Relaxed structures: LaCrGe3

In LaCrGe3, the spins of the Cr atoms were started parallel, alternating in sign from one plane of Cr to the next, or absent. The atoms, the lattice and the sizes of the moments relaxed in each state.

LaCrGe3 (P63/mmc), spins ferromagnetic, relaxed in PBE (Quantum ESPRESSO):
{"group": "P6_3/mmc", "cell": {"a": 6.211, "c": 5.767}, "sites": [["Cr", "2a", 0, 0, 0], ["Ge", "6h", 0.1915, 0.383, 0.25], ["La", "2d", "1/3", "2/3", 0.75]]}

LaCrGe3 (started in P63/mmc), spins alternating (0001) planes, relaxed in PBE (Quantum ESPRESSO):
{"group": "P-3m1", "cell": {"a": 6.217, "c": 5.814}, "sites": [["Cr", "1a", 0, 0, 0], ["Cr", "1b", 0, 0, 0.5], ["Ge", "6i", 0.1921, 0.3842, 0.2499], ["La", "2d", "1/3", "2/3", 0.7499]]}

LaCrGe3 (P63/mmc), no spin, relaxed in PBE (Quantum ESPRESSO):
{"group": "P6_3/mmc", "cell": {"a": 6.23, "c": 5.638}, "sites": [["Cr", "2a", 0, 0, 0], ["Ge", "6h", 0.1911, 0.3822, 0.25], ["La", "2d", "1/3", "2/3", 0.75]]}
